Relaxed structures: CoB

Shear strain was applied to CoB between [001] and [010]. The strain is the decrease of the right angle between them, in hundredths of a radian. Only the atoms relaxed in the strained cells.

CoB (Pnma), relaxed in rVV10 (VASP):
{"group": "Pnma", "cell": {"a": 5.198, "b": 3.06, "c": 3.931}, "sites": [["B", "4c", 0.0317, 0.25, 0.6225], ["Co", "4c", 0.1768, 0.25, 0.1265]]}

CoB (Pnma), relaxed in BEEF-vdW (VASP):
{"group": "Pnma", "cell": {"a": 5.178, "b": 3.054, "c": 3.931}, "sites": [["B", "4c", 0.0321, 0.25, 0.6234], ["Co", "4c", 0.1766, 0.25, 0.1268]]}

CoB (Pnma), +1.5% shear strain between [001] and [010], relaxed in r2SCAN (our DFT code):
{"group": "P2_1/c", "cell": {"a": 3.045, "b": 5.113, "c": 4.897, "beta": 127.58}, "sites": [["B", "4e", 0.3746, 0.5323, 0.1251], ["Co", "4e", 0.1223, 0.1772, 0.8724]]}

CoB (Pnma), +1.5% shear strain between [001] and [010], relaxed in PBEsol (our DFT code):
{"group": "P2_1/c", "cell": {"a": 3.051, "b": 5.078, "c": 4.901, "beta": 127.63}, "sites": [["B", "4e", 0.3759, 0.5326, 0.1263], ["Co", "4e", 0.1213, 0.1767, 0.8715]]}

CoB (Pnma), +1.5% shear strain between [001] and [010], relaxed in rVV10 (VASP):
{"group": "P2_1/c", "cell": {"a": 3.06, "b": 5.198, "c": 4.945, "beta": 127.36}, "sites": [["B", "4e", 0.372, 0.5318, 0.1225], ["Co", "4e", 0.1232, 0.1769, 0.8735]]}

CoB (Pnma), +1.5% shear strain between [001] and [010], relaxed in HSE06 (our DFT code):
{"group": "P2_1/c", "cell": {"a": 3.049, "b": 5.049, "c": 4.878, "beta": 127.83}, "sites": [["B", "4e", 0.3758, 0.5321, 0.1263], ["Co", "4e", 0.122, 0.1777, 0.8717]]}

CoB (Pnma), +1.5% shear strain between [001] and [010], relaxed in HISS (our DFT code):
{"group": "P2_1/c", "cell": {"a": 3.042, "b": 5.0, "c": 4.851, "beta": 127.97}, "sites": [["B", "4e", 0.3764, 0.5325, 0.127], ["Co", "4e", 0.1214, 0.1786, 0.871]]}

CoB (Pnma), +3% shear strain between [001] and [010], relaxed in r2SCAN (our DFT code):
{"group": "P2_1/c", "cell": {"a": 3.045, "b": 5.113, "c": 4.861, "beta": 127.04}, "sites": [["B", "4e", 0.3741, 0.5324, 0.1251], ["Co", "4e", 0.1223, 0.1772, 0.8726]]}

CoB (Pnma), +3% shear strain between [001] and [010], relaxed in PBEsol (our DFT code):
{"group": "P2_1/c", "cell": {"a": 3.051, "b": 5.078, "c": 4.865, "beta": 127.1}, "sites": [["B", "4e", 0.3756, 0.5327, 0.1263], ["Co", "4e", 0.1211, 0.1767, 0.8716]]}

CoB (Pnma), +3% shear strain between [001] and [010], relaxed in rVV10 (VASP):
{"group": "P2_1/c", "cell": {"a": 3.061, "b": 5.198, "c": 4.909, "beta": 126.83}, "sites": [["B", "4e", 0.3715, 0.5318, 0.1225], ["Co", "4e", 0.1231, 0.1769, 0.8737]]}

CoB (Pnma), +3% shear strain between [001] and [010], relaxed in HSE06 (our DFT code):
{"group": "P2_1/c", "cell": {"a": 3.05, "b": 5.049, "c": 4.842, "beta": 127.3}, "sites": [["B", "4e", 0.3752, 0.5322, 0.1263], ["Co", "4e", 0.1224, 0.1777, 0.8718]]}

CoB (Pnma), +3% shear strain between [001] and [010], relaxed in HISS (our DFT code):
{"group": "P2_1/c", "cell": {"a": 3.042, "b": 5.0, "c": 4.815, "beta": 127.44}, "sites": [["B", "4e", 0.3758, 0.5326, 0.127], ["Co", "4e", 0.122, 0.1787, 0.8712]]}

CoB (Pnma), +4.5% shear strain between [001] and [010], relaxed in r2SCAN (our DFT code):
{"group": "P2_1/c", "cell": {"a": 3.045, "b": 5.113, "c": 4.825, "beta": 126.51}, "sites": [["B", "4e", 0.3736, 0.5325, 0.1251], ["Co", "4e", 0.1224, 0.1772, 0.8728]]}

CoB (Pnma), +4.5% shear strain between [001] and [010], relaxed in PBEsol (our DFT code):
{"group": "P2_1/c", "cell": {"a": 3.051, "b": 5.078, "c": 4.829, "beta": 126.56}, "sites": [["B", "4e", 0.3752, 0.5329, 0.1263], ["Co", "4e", 0.1211, 0.1768, 0.8718]]}

CoB (Pnma), +4.5% shear strain between [001] and [010], relaxed in rVV10 (VASP):
{"group": "P2_1/c", "cell": {"a": 3.061, "b": 5.198, "c": 4.873, "beta": 126.29}, "sites": [["B", "4e", 0.371, 0.532, 0.1224], ["Co", "4e", 0.123, 0.1769, 0.8739]]}

CoB (Pnma), +4.5% shear strain between [001] and [010], relaxed in BEEF-vdW (VASP):
{"group": "P2_1/c", "cell": {"a": 3.055, "b": 5.178, "c": 4.87, "beta": 126.23}, "sites": [["B", "4e", 0.372, 0.5323, 0.1234], ["Co", "4e", 0.1226, 0.1766, 0.8735]]}

CoB (Pnma), +4.5% shear strain between [001] and [010], relaxed in HSE06 (our DFT code):
{"group": "P2_1/c", "cell": {"a": 3.05, "b": 5.049, "c": 4.806, "beta": 126.76}, "sites": [["B", "4e", 0.3746, 0.5324, 0.1262], ["Co", "4e", 0.123, 0.1777, 0.8721]]}

CoB (Pnma), +4.5% shear strain between [001] and [010], relaxed in HISS (our DFT code):
{"group": "P2_1/c", "cell": {"a": 3.042, "b": 5.0, "c": 4.78, "beta": 126.91}, "sites": [["B", "4e", 0.3751, 0.5328, 0.1269], ["Co", "4e", 0.1228, 0.1787, 0.8715]]}
